Relaxed structures: PbS

In PbS, every Pb atom was replaced by Cd, Sn or Hg. Each began in the structure of PbS, and the atoms and the lattice relaxed within its symmetry.

CdS (Cmcm), unstable to distortion according to a learned potential, relaxed in rev-vdW-DF2 (VASP):
{"group": "Cmcm", "cell": {"a": 3.744, "b": 12.26, "c": 3.817}, "sites": [["Cd", "4c", 0, 0.1515, 0.75], ["S", "4c", 0, 0.3699, 0.75]]}

SnS (Cmcm), unstable to distortion according to a learned potential, relaxed in rev-vdW-DF2 (VASP):
{"group": "Cmcm", "cell": {"a": 4.086, "b": 11.515, "c": 4.102}, "sites": [["S", "4c", 0, 0.3512, 0.75], ["Sn", "4c", 0, 0.1251, 0.75]]}

HgS (Cmcm), unstable to distortion according to a learned potential, relaxed in rev-vdW-DF2 (VASP):
{"group": "Cmcm", "cell": {"a": 3.752, "b": 12.516, "c": 3.809}, "sites": [["Hg", "4c", 0, 0.1413, 0.75], ["S", "4c", 0, 0.3711, 0.75]]}

HgS (Cmcm), held on the lattice of PbS, relaxed in rev-vdW-DF2 (VASP):
{"group": "Cmcm", "cell": {"a": 4.137, "b": 11.722, "c": 4.289}, "sites": [["Hg", "4c", 0, 0.15, 0.75], ["S", "4c", 0, 0.37, 0.75]]}
